Relaxed structures: V2W

In V2W, one V atom in 18 was replaced by Ti or Cr. All runs used one cell of 27 atoms, in which the atoms and the lattice relaxed.

V2W (I4/mmm), relaxed in r2SCAN+rVV10:
{"group": "I4/mmm", "cell": {"a": 3.044, "c": 9.053}, "sites": [["V", "4e", 0, 0, 0.3327], ["W", "2a", 0, 0, 0]]}

V2W (I4/mmm), relaxed in HSEsol:
{"group": "I4/mmm", "cell": {"a": 3.015, "c": 8.991}, "sites": [["V", "4e", 0, 0, 0.3318], ["W", "2a", 0, 0, 0]]}

V2W (I4/mmm), relaxed in HSE06:
{"group": "I4/mmm", "cell": {"a": 3.038, "c": 9.054}, "sites": [["V", "4e", 0, 0, 0.3321], ["W", "2a", 0, 0, 0]]}

Ti substituting for V in V2W (I4/mmm), 1 in 18, relaxed in r2SCAN:
{"group": "I4mm", "cell": {"a": 9.186, "c": 9.096}, "sites": [["Ti", "2a", 0, 0, 0.6646], ["V", "2a", 0, 0, 0.9992], ["V", "8c", 0.1663, 0.1663, 0.1661], ["V", "8c", 0.1704, 0.1704, 0.4973], ["V", "8d", 0, 0.3338, 0.6669], ["V", "8d", 0, 0.3338, 0.0013], ["W", "2a", 0, 0, 0.3323], ["W", "8c", 0.1686, 0.1686, 0.8361], ["W", "8d", 0, 0.3336, 0.3332]]}

Ti substituting for V in V2W (I4/mmm), 1 in 18, relaxed in PBEsol:
{"group": "I4mm", "cell": {"a": 9.112, "c": 9.047}, "sites": [["Ti", "2a", 0, 0, 0.6644], ["V", "2a", 0, 0, 0.0002], ["V", "8c", 0.1664, 0.1664, 0.1655], ["V", "8c", 0.1701, 0.1701, 0.4981], ["V", "8d", 0, 0.3337, 0.0019], ["V", "8d", 0, 0.3341, 0.6662], ["W", "2a", 0, 0, 0.3323], ["W", "8c", 0.1684, 0.1684, 0.8358], ["W", "8d", 0, 0.3335, 0.3332]]}

Ti substituting for V in V2W (I4/mmm), 1 in 18, relaxed in r2SCAN+rVV10:
{"group": "I4mm", "cell": {"a": 9.161, "c": 9.074}, "sites": [["Ti", "2a", 0, 0, 0.6644], ["V", "2a", 0, 0, 0.9994], ["V", "8c", 0.1663, 0.1663, 0.1659], ["V", "8c", 0.1703, 0.1703, 0.4976], ["V", "8d", 0, 0.3337, 0.6667], ["V", "8d", 0, 0.3338, 0.0015], ["W", "2a", 0, 0, 0.3324], ["W", "8c", 0.1686, 0.1686, 0.8361], ["W", "8d", 0, 0.3336, 0.3332]]}

Ti substituting for V in V2W (I4/mmm), 1 in 18, relaxed in HSE06:
{"group": "I4mm", "cell": {"a": 9.146, "c": 9.072}, "sites": [["Ti", "2a", 0, 0, 0.663], ["V", "2a", 0, 0, 0.9989], ["V", "8c", 0.166, 0.166, 0.165], ["V", "8c", 0.1719, 0.1719, 0.4975], ["V", "8d", 0, 0.3334, 0.6663], ["V", "8d", 0, 0.3341, 0.003], ["W", "2a", 0, 0, 0.3318], ["W", "8c", 0.1692, 0.1692, 0.8369], ["W", "8d", 0, 0.334, 0.3329]]}

Cr substituting for V in V2W (I4/mmm), 1 in 18, relaxed in r2SCAN:
{"group": "I4mm", "cell": {"a": 9.138, "c": 9.062}, "sites": [["Cr", "2a", 0, 0, 0.6657], ["V", "2a", 0, 0, 0.0013], ["V", "8c", 0.1646, 0.1646, 0.5025], ["V", "8c", 0.1668, 0.1668, 0.1659], ["V", "8d", 0, 0.3331, 0.0003], ["V", "8d", 0, 0.3337, 0.666], ["W", "2a", 0, 0, 0.3331], ["W", "8c", 0.1655, 0.1655, 0.8318], ["W", "8d", 0, 0.3332, 0.3336]]}

Cr substituting for V in V2W (I4/mmm), 1 in 18, relaxed in PBEsol:
{"group": "I4mm", "cell": {"a": 9.067, "c": 9.015}, "sites": [["Cr", "2a", 0, 0, 0.6649], ["V", "2a", 0, 0, 0.0015], ["V", "8c", 0.1649, 0.1649, 0.5029], ["V", "8c", 0.1668, 0.1668, 0.1653], ["V", "8d", 0, 0.3331, 0.6653], ["V", "8d", 0, 0.3332, 0.0011], ["W", "2a", 0, 0, 0.3335], ["W", "8c", 0.1657, 0.1657, 0.832], ["W", "8d", 0, 0.3333, 0.3335]]}

Cr substituting for V in V2W (I4/mmm), 1 in 18, relaxed in r2SCAN+rVV10:
{"group": "I4mm", "cell": {"a": 9.114, "c": 9.04}, "sites": [["Cr", "2a", 0, 0, 0.6655], ["V", "2a", 0, 0, 0.0014], ["V", "8c", 0.1647, 0.1647, 0.5026], ["V", "8c", 0.1668, 0.1668, 0.1657], ["V", "8d", 0, 0.3331, 0.0005], ["V", "8d", 0, 0.3337, 0.6658], ["W", "2a", 0, 0, 0.3331], ["W", "8c", 0.1655, 0.1655, 0.8318], ["W", "8d", 0, 0.3332, 0.3336]]}

Cr substituting for V in V2W (I4/mmm), 1 in 18, relaxed in HSEsol:
{"group": "I4mm", "cell": {"a": 9.037, "c": 8.954}, "sites": [["Cr", "2a", 0, 0, 0.6648], ["V", "2a", 0, 0, 0.0031], ["V", "8c", 0.1641, 0.1641, 0.5039], ["V", "8c", 0.167, 0.167, 0.1647], ["V", "8d", 0, 0.3331, 0.0012], ["V", "8d", 0, 0.3347, 0.6649], ["W", "2a", 0, 0, 0.3323], ["W", "8c", 0.1653, 0.1653, 0.8315], ["W", "8d", 0, 0.3331, 0.3337]]}

Cr substituting for V in V2W (I4/mmm), 1 in 18, relaxed in HSE06:
{"group": "I4mm", "cell": {"a": 9.105, "c": 9.02}, "sites": [["Cr", "2a", 0, 0, 0.6651], ["V", "2a", 0, 0, 0.0032], ["V", "8c", 0.164, 0.164, 0.5038], ["V", "8c", 0.167, 0.167, 0.1649], ["V", "8d", 0, 0.3331, 0.0009], ["V", "8d", 0, 0.3351, 0.6652], ["W", "2a", 0, 0, 0.332], ["W", "8c", 0.1652, 0.1652, 0.8314], ["W", "8d", 0, 0.333, 0.3337]]}
